Eu2Pd5Ge4 (Cmce)

The starting structure is that of Ba2Pd5Ge4 (Cmce), with Ba replaced by Eu.

Method
VASP relaxed the atoms and the lattice in PBE+U, with PBE PAW potentials (Ge_d, Pd, Eu), a 520 eV cutoff, Gaussian smearing of 0.1 eV, U = 6 eV on Eu f and 3×3×5 k-points along the computed cell's own vectors. The spins are collinear and spin–orbit coupling is left out, so no moment has an orbital part. An atom's moment is the part within a sphere round it, so the atoms' moments needn't add up to the cell's. In a test, a search of spin orders like the one below ended with antiparallel spins for three in four known antiferromagnets, and with parallel ones for seven in eight ferromagnets.

Computing times, on virtual CPUs of a shared Intel Xeon server
Method | k-points | Work | Runs | Total CPU time
PBE+U (VASP) | 3×3×5 | 1 cell of 22 atoms, relaxed | 5 | 34 h
A total includes any relaxation, mostly from another method's geometry, and further runs for band edges, spin states, other properties or references, whose cells and meshes can differ.

The PBE+U formation energy is against the pure elements, each relaxed by the same method, and has no fitted corrections. In a test on known compounds, such values lay typically 0.05 eV per atom from measured enthalpies, and over 0.18 in one case of ten. It doesn't show whether the crystal is stable against other compounds.

Results
Net spin moment of the 22-atom cell: PBE+U gives 28.58 μB
Formation energy: PBE+U gives −0.681 eV/atom
Volume: PBE+U gives 20.30 Å³ per atom

In PBE+U the state given has parallel spins, and no gap or one of under 0.1 eV. Its spins started with sizes of 7 μB on Eu. The crystal was first relaxed from a start with parallel spins, and two other patterns of signs were then tried at that geometry. The first state is the one given. The nearest other had antiparallel spins that cancel, and lay 3 meV per atom of Eu above it. So small a difference leaves the true order open. The relaxation kept the symmetry of the atoms and their starting spins. Any distortions of under 0.02 Å were then averaged out.

Structure
The crystal is orthorhombic, Cmce (No. 64), with a = 10.432 Å, b = 14.475 Å, c = 5.914 Å. These and the sites are of the conventional cell, and the computed one has 22 atoms.

Element | Site | Position | Spin moment in PBE+U (μB)
Ge | 16g | 0.3358, 0.3731, 0.0604 | 0.00
Pd | 8e | 1/4, 0.2267, 1/4 | 0.00
Pd | 8e | 1/4, 0.0237, 1/4 | 0.00
Pd | 4a | 0, 0, 0 | 0.00
Eu | 8f | 0, 0.1393, 0.4704 | 6.74